Crystal record: B6N5P (Amm2)

The starting structure is that of BN (P6_3/mmc), with 1/6 of the N replaced by P in one ordered arrangement.

Structure relaxed by PBE+D3(BJ) in the program Quantum ESPRESSO. Also run on that structure: r2SCAN (VASP) and LDA (VASP).

Computing times, on virtual CPUs of a shared server
Method | k-points | One run
PBE+D3(BJ) (Quantum ESPRESSO) | 12×12×5 | 99 s on 4 CPUs
LDA (VASP) | 12×12×5 | not given
r2SCAN (VASP) | 12×12×5 | not given
One run is the wall time to compute the 12-atom cell from scratch, at fixed geometry with those k-points, plus any analysis of its bands, orbitals and charges, which differs between methods.

A machine-learned potential finds that this structure, once disturbed, distorts and gains at least 119 meV per atom. The formation energy's elemental references include orthorhombic P. In r2SCAN, the conduction edge lies off the points of symmetry and was only roughly located, which at times puts the electron mass 10% or more off.

The crystal is orthorhombic (Amm2). Its primitive cell in POSCAR format:
B6N5P
1.0
0 2.607 0
0 -1.3035 -6.8898
-6.6948 0 0
B N P
6 5 1
Direct
0.0002 0.0004 0.5
0.0001 0.0002 0
0.3335 0.6669 0.5
0.3533 0.7066 0
0.6672 0.3344 0.5
0.6468 0.2935 0
0.4543 0.9086 0
0.8893 0.7786 0.5
0.2225 0.4451 0.5
0.102 0.2041 0
0.5559 0.1117 0.5
0.7749 0.5498 0

Property | Method and value
Band gap (eV) | PBE+D3(BJ) gives 0.19, r2SCAN gives 0.45, LDA gives 0.05
Formation energy (eV/atom) | PBE+D3(BJ) gives −0.795
Volume per atom (Å³) | PBE+D3(BJ) gives 10.02
Harmonic-mean electron mass (m_e) | r2SCAN gives 0.464